Relaxed structures: MoRuAl

In MoRuAl, one Al atom in 9 was replaced by Zn or Hg. All runs used one cell of 27 atoms, in which the atoms and the lattice relaxed.

MoRuAl (I4mm), relaxed in PBEsol:
{"group": "I4mm", "cell": {"a": 2.938, "c": 9.748}, "sites": [["Al", "2a", 0, 0, 0.6782], ["Mo", "2a", 0, 0, 0.9993], ["Ru", "2a", 0, 0, 0.3348]]}

MoRuAl (I4mm), relaxed in HSE06:
{"group": "I4mm", "cell": {"a": 2.933, "c": 9.745}, "sites": [["Al", "2a", 0, 0, 0.6792], ["Mo", "2a", 0, 0, 0.9988], ["Ru", "2a", 0, 0, 0.3343]]}

MoRuAl (I4mm), relaxed in HSE12s:
{"group": "I4mm", "cell": {"a": 2.922, "c": 9.737}, "sites": [["Al", "2a", 0, 0, 0.6797], ["Mo", "2a", 0, 0, 0.9986], ["Ru", "2a", 0, 0, 0.3339]]}

Zn substituting for Al in MoRuAl (I4mm), 1 in 9, relaxed in r2SCAN:
{"group": "I4mm", "cell": {"a": 8.875, "c": 9.725}, "sites": [["Al", "8c", 0.1661, 0.1661, 0.1776], ["Al", "8d", 0, 0.3333, 0.6792], ["Mo", "2a", 0, 0, 0.9964], ["Mo", "8c", 0.1665, 0.1665, 0.4997], ["Mo", "8d", 0, 0.334, 0.9986], ["Ru", "2a", 0, 0, 0.3347], ["Ru", "8c", 0.1681, 0.1681, 0.8359], ["Ru", "8d", 0, 0.333, 0.3344], ["Zn", "2a", 0, 0, 0.6777]]}

Zn substituting for Al in MoRuAl (I4mm), 1 in 9, relaxed in PBEsol:
{"group": "I4mm", "cell": {"a": 8.837, "c": 9.698}, "sites": [["Al", "8c", 0.1662, 0.1662, 0.1771], ["Al", "8d", 0, 0.3331, 0.6788], ["Mo", "2a", 0, 0, 0.9965], ["Mo", "8c", 0.1663, 0.1663, 0.4997], ["Mo", "8d", 0, 0.334, 0.9986], ["Ru", "2a", 0, 0, 0.3349], ["Ru", "8c", 0.1679, 0.1679, 0.8364], ["Ru", "8d", 0, 0.333, 0.3349], ["Zn", "2a", 0, 0, 0.6775]]}

Zn substituting for Al in MoRuAl (I4mm), 1 in 9, relaxed in HSE06:
{"group": "I4mm", "cell": {"a": 8.822, "c": 9.708}, "sites": [["Al", "8c", 0.1661, 0.1661, 0.1781], ["Al", "8d", 0, 0.3331, 0.6797], ["Mo", "2a", 0, 0, 0.9961], ["Mo", "8c", 0.1667, 0.1667, 0.499], ["Mo", "8d", 0, 0.3341, 0.9982], ["Ru", "2a", 0, 0, 0.3347], ["Ru", "8c", 0.1682, 0.1682, 0.8363], ["Ru", "8d", 0, 0.333, 0.3343], ["Zn", "2a", 0, 0, 0.6778]]}

Zn substituting for Al in MoRuAl (I4mm), 1 in 9, relaxed in HSE12s:
{"group": "I4mm", "cell": {"a": 8.791, "c": 9.7}, "sites": [["Al", "8c", 0.1661, 0.1661, 0.1788], ["Al", "8d", 0, 0.3331, 0.6801], ["Mo", "2a", 0, 0, 0.9962], ["Mo", "8c", 0.1668, 0.1668, 0.4986], ["Mo", "8d", 0, 0.334, 0.998], ["Ru", "2a", 0, 0, 0.3346], ["Ru", "8c", 0.1681, 0.1681, 0.8361], ["Ru", "8d", 0, 0.3331, 0.334], ["Zn", "2a", 0, 0, 0.6777]]}

Hg substituting for Al in MoRuAl (I4mm), 1 in 9, relaxed in r2SCAN:
{"group": "I4mm", "cell": {"a": 8.909, "c": 9.839}, "sites": [["Al", "8c", 0.1645, 0.1645, 0.1784], ["Al", "8d", 0, 0.3369, 0.6793], ["Hg", "2a", 0, 0, 0.6731], ["Mo", "2a", 0, 0, 0.9976], ["Mo", "8c", 0.1703, 0.1703, 0.4968], ["Mo", "8d", 0, 0.3337, 0.9991], ["Ru", "2a", 0, 0, 0.3367], ["Ru", "8c", 0.1709, 0.1709, 0.8372], ["Ru", "8d", 0, 0.3335, 0.335]]}

Hg substituting for Al in MoRuAl (I4mm), 1 in 9, relaxed in PBEsol:
{"group": "I4mm", "cell": {"a": 8.865, "c": 9.823}, "sites": [["Al", "8c", 0.1651, 0.1651, 0.1771], ["Al", "8d", 0, 0.3359, 0.6791], ["Hg", "2a", 0, 0, 0.6751], ["Mo", "2a", 0, 0, 0.9971], ["Mo", "8c", 0.1687, 0.1687, 0.4969], ["Mo", "8d", 0, 0.3346, 0.9989], ["Ru", "2a", 0, 0, 0.3351], ["Ru", "8c", 0.1709, 0.1709, 0.8388], ["Ru", "8d", 0, 0.3334, 0.3351]]}

Hg substituting for Al in MoRuAl (I4mm), 1 in 9, relaxed in HSE06:
{"group": "I4mm", "cell": {"a": 8.855, "c": 9.825}, "sites": [["Al", "8c", 0.1628, 0.1628, 0.1822], ["Al", "8d", 0, 0.3381, 0.6794], ["Hg", "2a", 0, 0, 0.6628], ["Mo", "2a", 0, 0, 0.9998], ["Mo", "8c", 0.1758, 0.1758, 0.4945], ["Mo", "8d", 0, 0.3307, 0.0004], ["Ru", "2a", 0, 0, 0.3443], ["Ru", "8c", 0.1693, 0.1693, 0.8328], ["Ru", "8d", 0, 0.3345, 0.3367]]}

Hg substituting for Al in MoRuAl (I4mm), 1 in 9, relaxed in HSE12s:
{"group": "I4mm", "cell": {"a": 8.826, "c": 9.814}, "sites": [["Al", "8c", 0.1625, 0.1625, 0.1831], ["Al", "8d", 0, 0.3384, 0.6799], ["Hg", "2a", 0, 0, 0.6616], ["Mo", "2a", 0, 0, 0.9993], ["Mo", "8c", 0.1766, 0.1766, 0.4945], ["Mo", "8d", 0, 0.3301, 0], ["Ru", "2a", 0, 0, 0.3448], ["Ru", "8c", 0.1692, 0.1692, 0.8321], ["Ru", "8d", 0, 0.3344, 0.3365]]}
